Relaxed structures: MnGe2

In MnGe2, every Ge atom was replaced by Ga, Sn or Au. Each began in the structure of MnGe2, and the atoms and the lattice relaxed within its symmetry.

MnGe2 (I4/mmm), spin-polarized, relaxed in PBEsol (our DFT code):
{"group": "I4/mmm", "cell": {"a": 3.201, "c": 7.863}, "sites": [["Ge", "4e", 0, 0, 0.3409], ["Mn", "2a", 0, 0, 0]]}

MnGe2 (I4/mmm), spin-polarized, relaxed in LDA (VASP):
{"group": "I4/mmm", "cell": {"a": 3.184, "c": 7.846}, "sites": [["Ge", "4e", 0, 0, 0.3412], ["Mn", "2a", 0, 0, 0]]}

MnGe2 (I4/mmm), spin-polarized, relaxed in r2SCAN (our DFT code) (doubtful):
{"group": "I4/mmm", "cell": {"a": 3.356, "c": 8.326}, "sites": [["Ge", "4e", 0, 0, 0.3406], ["Mn", "2a", 0, 0, 0]]}

MnGe2 (I4/mmm), spin-polarized, relaxed in MS-B86bl (VASP):
{"group": "I4/mmm", "cell": {"a": 3.21, "c": 7.894}, "sites": [["Ge", "4e", 0, 0, 0.3422], ["Mn", "2a", 0, 0, 0]]}

MnGe2 (I4/mmm), spin-polarized, relaxed in HISS (our DFT code) (doubtful):
{"group": "I4/mmm", "cell": {"a": 3.536, "c": 8.386}, "sites": [["Ge", "4e", 0, 0, 0.3343], ["Mn", "2a", 0, 0, 0]]}

MnGe2 (I4/mmm), spin-polarized, relaxed in HSE06 (our DFT code) (doubtful):
{"group": "I4/mmm", "cell": {"a": 3.506, "c": 8.383}, "sites": [["Ge", "4e", 0, 0, 0.3362], ["Mn", "2a", 0, 0, 0]]}

MnGa2 (I4/mmm), spin-polarized, unstable to distortion according to a learned potential, relaxed in PBEsol (our DFT code):
{"group": "I4/mmm", "cell": {"a": 3.07, "c": 8.379}, "sites": [["Ga", "4e", 0, 0, 0.3436], ["Mn", "2a", 0, 0, 0]]}

MnGa2 (I4/mmm), spin-polarized, unstable to distortion according to a learned potential, relaxed in LDA (VASP):
{"group": "I4/mmm", "cell": {"a": 3.042, "c": 8.273}, "sites": [["Ga", "4e", 0, 0, 0.3439], ["Mn", "2a", 0, 0, 0]]}

MnSn2 (I4/mmm), spin-polarized, not the ground state, unstable to distortion according to a learned potential, relaxed in PBEsol (our DFT code):
{"group": "I4/mmm", "cell": {"a": 3.19, "c": 12.275}, "sites": [["Mn", "2a", 0, 0, 0], ["Sn", "4e", 0, 0, 0.358]]}

MnSn2 (I4/mmm), spin-polarized, not the ground state, unstable to distortion according to a learned potential, relaxed in r2SCAN (our DFT code):
{"group": "I4/mmm", "cell": {"a": 3.218, "c": 13.187}, "sites": [["Mn", "2a", 0, 0, 0], ["Sn", "4e", 0, 0, 0.3581]]}

MnSn2 (I4/mmm), spin-polarized, not the ground state, unstable to distortion according to a learned potential, relaxed in MS-B86bl (VASP):
{"group": "I4/mmm", "cell": {"a": 3.231, "c": 12.729}, "sites": [["Mn", "2a", 0, 0, 0], ["Sn", "4e", 0, 0, 0.3543]]}

MnSn2 (I4/mmm), spin-polarized, not the ground state, unstable to distortion according to a learned potential, relaxed in HSE06 (our DFT code) (doubtful):
{"group": "I4/mmm", "cell": {"a": 3.228, "c": 13.611}, "sites": [["Mn", "2a", 0, 0, 0], ["Sn", "4e", 0, 0, 0.3534]]}

MnSn2 (I4/mmm), spin-polarized, not the ground state, unstable to distortion according to a learned potential, relaxed in LDA (SIESTA):
{"group": "I4/mmm", "cell": {"a": 3.145, "c": 12.334}, "sites": [["Mn", "2a", 0, 0, 0], ["Sn", "4e", 0, 0, 0.3596]]}

MnAu2 (I4/mmm), spin-polarized, relaxed in MS-B86bl (VASP):
{"group": "I4/mmm", "cell": {"a": 3.383, "c": 8.624}, "sites": [["Au", "4e", 0, 0, 0.3384], ["Mn", "2a", 0, 0, 0]]}

MnAu2 (I4/mmm), spin-polarized, relaxed in HISS (our DFT code):
{"group": "I4/mmm", "cell": {"a": 3.414, "c": 8.886}, "sites": [["Au", "4e", 0, 0, 0.3387], ["Mn", "2a", 0, 0, 0]]}

MnAu2 (I4/mmm), spin-polarized, relaxed in HSE06 (our DFT code):
{"group": "I4/mmm", "cell": {"a": 3.406, "c": 8.863}, "sites": [["Au", "4e", 0, 0, 0.3391], ["Mn", "2a", 0, 0, 0]]}
